Relaxed structures: Li6PAs

Biaxial strain was applied to Li6PAs in the (10-10) plane. Positive strain is tensile. The atoms and the rest of the lattice relaxed, so that the only stress is the imposed one.

Li6PAs (P-6m2), relaxed in PBE (GPAW):
{"group": "P-6m2", "cell": {"a": 4.315, "c": 7.701}, "sites": [["As", "1d", "1/3", "2/3", 0.5], ["Li", "1e", "2/3", "1/3", 0], ["Li", "1f", "2/3", "1/3", 0.5], ["Li", "2g", 0, 0, 0.3305], ["Li", "2h", "1/3", "2/3", 0.1623], ["P", "1a", 0, 0, 0]]}

Li6PAs (P-6m2), +1.5% biaxial strain in the (10-10) plane, relaxed in PBE (GPAW):
{"group": "Amm2", "cell": {"a": 7.817, "b": 4.38, "c": 7.443}, "sites": [["As", "2b", 0.5, 0, 0.3307], ["Li", "2a", 0, 0, 0.6687], ["Li", "2b", 0.5, 0, 0.6653], ["Li", "4c", 0.1623, 0, 0.3331], ["Li", "4c", 0.3305, 0, 0.9997], ["P", "2a", 0, 0, 0.003]]}

Li6PAs (P-6m2), +3% biaxial strain in the (10-10) plane, relaxed in PBE (GPAW):
{"group": "Amm2", "cell": {"a": 7.933, "b": 4.444, "c": 7.416}, "sites": [["As", "2b", 0.5, 0, 0.672], ["Li", "2a", 0, 0, 0.3292], ["Li", "2b", 0.5, 0, 0.3362], ["Li", "4c", 0.1622, 0, 0.6671], ["Li", "4c", 0.3306, 0, 0.0006], ["P", "2a", 0, 0, 0.994]]}

Li6PAs (P-6m2), +4.5% biaxial strain in the (10-10) plane, relaxed in PBE (GPAW):
{"group": "Amm2", "cell": {"a": 8.048, "b": 4.509, "c": 7.391}, "sites": [["As", "2b", 0.5, 0, 0.6747], ["Li", "2a", 0, 0, 0.327], ["Li", "2b", 0.5, 0, 0.3377], ["Li", "4c", 0.162, 0, 0.6673], ["Li", "4c", 0.3308, 0, 0.0008], ["P", "2a", 0, 0, 0.991]]}

Li6PAs (P-6m2), +4.5% biaxial strain in the (10-10) plane, other dimensions held, relaxed in PBE (GPAW):
{"group": "Amm2", "cell": {"a": 8.048, "b": 4.509, "c": 7.473}, "sites": [["As", "2b", 0.5, 0, 0.6734], ["Li", "2a", 0, 0, 0.3279], ["Li", "2b", 0.5, 0, 0.3372], ["Li", "4c", 0.1622, 0, 0.6675], ["Li", "4c", 0.3305, 0, 0.0004], ["P", "2a", 0, 0, 0.9924]]}
